Crystal record: VMo3S6Se2 (Pm)

This crystal was built from TaMo3S6Se2 (Pm; itself made from MoS2 by substitution) by replacing Ta by V.

The geometry is from PBE+D3(BJ) (420 eV cutoff) under symmetry constraints.

Computing times, on virtual CPUs of a shared Intel Xeon (Granite Rapids) server
Method | k-points | One run
PBE+D3(BJ) | 5×9×3 | 2.8 min on 1 CPU
One run is the wall time to compute the 12-atom cell from scratch, at fixed geometry with those k-points, plus any analysis of its bands, orbitals and charges, which differs between methods.

The density of states is a broadened average over interpolated bands, and can be 20% or more from the value at the Fermi level itself. The orbitals' densities at the program's own Fermi level add up to more than the PBE+D3(BJ) density of states. Two such values in three are over 10% too low, and some by half. The formation energy's elemental references include the S8 molecule.

The crystal is monoclinic (Pm). Its primitive cell in POSCAR format:
VMo3S6Se2
1.0
5.5085 0 0.0203
0 3.1804 0
0.027 0 12.052
S Se Mo V
6 2 3 1
Direct
0.1696 0.5 0.3816
0.8214 0.5 0.8732
0.1717 0.5 0.123
0.3376 0 0.6263
0.668 0 0.3788
0.3335 0 0.8807
0.8252 0.5 0.6161
0.6729 0 0.1093
0.8398 0.5 0.2522
0.1684 0.5 0.7534
0.3345 0 0.2518
0.6574 0 0.7535

Method | Formation energy (eV/atom) | Volume per atom (Å³) | Density of states within 0.4 eV of E_F (states/eV per atom)
PBE+D3(BJ) | −0.923 | 17.60 | 0.26

It has no band gap in PBE+D3(BJ), and the states at the Fermi level are mainly V d and Mo d. The tight-binding model GFN1-xTB disagrees on the density of states within 0.4 eV of E_F, giving 0.47 states/eV per atom.